Monoclinic HfNbTi2O8 from first principles

HfNbTi2O8 was modelled from HfZrTi2O8 (P2; itself made from TiO2 by substitution) by replacing Zr by Nb.

Method
The geometry is from PBEsol (VASP, 520 eV cutoff) under symmetry constraints. Values from the machine-learned potential MACE-MPA-0 follow a separate relaxation.

Computing times, on virtual CPUs of a shared server
Method | k-points | One run
PBEsol (VASP) | 7×6×7 | 4.8 min on 8 CPUs
MACE-MPA-0 | n/a | under 1 s on 1 CPU
One run is the wall time to compute the 12-atom cell from scratch, at fixed geometry with those k-points, plus any analysis of its bands, orbitals and charges, which differs between methods.

The density of states is a broadened average over interpolated bands, and can be 20% or more from the value at the Fermi level itself. The orbitals' densities at the program's own Fermi level add up to more than the PBEsol density of states. Two such values in three are over 10% too low, and some by half. PBEsol often misses the gap of magnetic compounds like this one. The spins were started parallel, and another order may lie lower.

Properties
Property | PBEsol | MACE-MPA-0
Formation energy (eV/atom) | −3.141 | n/a
Spin moment per atom (μB) | 0.04 | n/a
Volume per atom (Å³) | 12.38 | 12.89
Bulk modulus (GPa) | n/a | 152
Density of states within 0.4 eV of E_F (states/eV per atom) | 0.32 | n/a

It has no band gap in PBEsol, and the states at the Fermi level are mainly Ti d and Nb d.

Stability
At 0 K, MACE-MPA-0 finds no imaginary vibration at the zone centre.

Structure
The crystal is monoclinic (P2). Its primitive cell in fractional coordinates:
a, b, c = 5.478, 5.482, 5.647 Å; α, β, γ = 90°, 118.83°, 90°
O 0.2071 0.2573 0.9038
O 0.2114 0.0007 0.4231
O 0.7929 0.2573 0.0962
O 0.7886 0.0007 0.5769
O 0.6995 0.743 0.9075
O 0.7064 0.4993 0.413
O 0.3005 0.743 0.0925
O 0.2936 0.4993 0.587
Ti 0 0.2559 0.5
Ti 0.5 0.4916 0
Nb 0.5 0.7473 0.5
Hf 0 0.0048 0